Relaxed structures: TiRh2Al3

In TiRh2Al3, a fraction x of the Ti atoms was replaced by Ta. Every composition used one cell of 12 atoms with 2 of these sites, and the atoms and the lattice relaxed.

TiRh2Al3 (P4/mmm), relaxed in optB88-vdW (VASP):
{"group": "P4/mmm", "cell": {"a": 2.956, "c": 9.91}, "sites": [["Al", "1d", 0.5, 0.5, 0.5], ["Al", "2h", 0.5, 0.5, 0.1916], ["Rh", "2g", 0, 0, 0.3458], ["Ti", "1a", 0, 0, 0]]}

TiRh2Al3 (P4/mmm), relaxed in mBEEF (VASP):
{"group": "P4/mmm", "cell": {"a": 2.924, "c": 9.846}, "sites": [["Al", "1d", 0.5, 0.5, 0.5], ["Al", "2h", 0.5, 0.5, 0.1947], ["Rh", "2g", 0, 0, 0.347], ["Ti", "1a", 0, 0, 0]]}

TiRh2Al3 (P4/mmm), relaxed in HSEsol (our DFT code):
{"group": "P4/mmm", "cell": {"a": 2.917, "c": 9.739}, "sites": [["Al", "1d", 0.5, 0.5, 0.5], ["Al", "2h", 0.5, 0.5, 0.1924], ["Rh", "2g", 0, 0, 0.3467], ["Ti", "1a", 0, 0, 0]]}

TaTiRh4Al6 (I4/mmm), relaxed in PBEsol (our DFT code):
{"group": "I4/mmm", "cell": {"a": 4.138, "c": 19.77}, "sites": [["Al", "4d", 0, 0.5, 0.25], ["Al", "8g", 0, 0.5, 0.0967], ["Rh", "4e", 0, 0, 0.1727], ["Rh", "4e", 0, 0, 0.3262], ["Ta", "2a", 0, 0, 0], ["Ti", "2b", 0, 0, 0.5]]}

TaTiRh4Al6 (I4/mmm), relaxed in optB88-vdW (VASP):
{"group": "I4/mmm", "cell": {"a": 4.172, "c": 19.97}, "sites": [["Al", "4d", 0, 0.5, 0.25], ["Al", "8g", 0, 0.5, 0.0965], ["Rh", "4e", 0, 0, 0.1727], ["Rh", "4e", 0, 0, 0.3263], ["Ta", "2a", 0, 0, 0], ["Ti", "2b", 0, 0, 0.5]]}

TaTiRh4Al6 (I4/mmm), relaxed in mBEEF (VASP):
{"group": "I4/mmm", "cell": {"a": 4.128, "c": 19.711}, "sites": [["Al", "4d", 0, 0.5, 0.25], ["Al", "8g", 0, 0.5, 0.0973], ["Rh", "4e", 0, 0, 0.173], ["Rh", "4e", 0, 0, 0.3261], ["Ta", "2a", 0, 0, 0], ["Ti", "2b", 0, 0, 0.5]]}

TaTiRh4Al6 (I4/mmm), relaxed in HSEsol (our DFT code):
{"group": "I4/mmm", "cell": {"a": 4.114, "c": 19.681}, "sites": [["Al", "4d", 0, 0.5, 0.25], ["Al", "8g", 0, 0.5, 0.0974], ["Rh", "4e", 0, 0, 0.173], ["Rh", "4e", 0, 0, 0.3255], ["Ta", "2a", 0, 0, 0], ["Ti", "2b", 0, 0, 0.5]]}

TaTiRh4Al6 (I4/mmm), relaxed in HSE06 (our DFT code):
{"group": "I4/mmm", "cell": {"a": 4.139, "c": 19.81}, "sites": [["Al", "4d", 0, 0.5, 0.25], ["Al", "8g", 0, 0.5, 0.0975], ["Rh", "4e", 0, 0, 0.173], ["Rh", "4e", 0, 0, 0.3254], ["Ta", "2a", 0, 0, 0], ["Ti", "2b", 0, 0, 0.5]]}

TaRh2Al3 (P4/mmm), relaxed in optB88-vdW (VASP):
{"group": "P4/mmm", "cell": {"a": 2.955, "c": 10.012}, "sites": [["Al", "1d", 0.5, 0.5, 0.5], ["Al", "2h", 0.5, 0.5, 0.1957], ["Rh", "2g", 0, 0, 0.3468], ["Ta", "1a", 0, 0, 0]]}

TaRh2Al3 (P4/mmm), relaxed in mBEEF (VASP):
{"group": "P4/mmm", "cell": {"a": 2.921, "c": 9.865}, "sites": [["Al", "1d", 0.5, 0.5, 0.5], ["Al", "2h", 0.5, 0.5, 0.1961], ["Rh", "2g", 0, 0, 0.3469], ["Ta", "1a", 0, 0, 0]]}
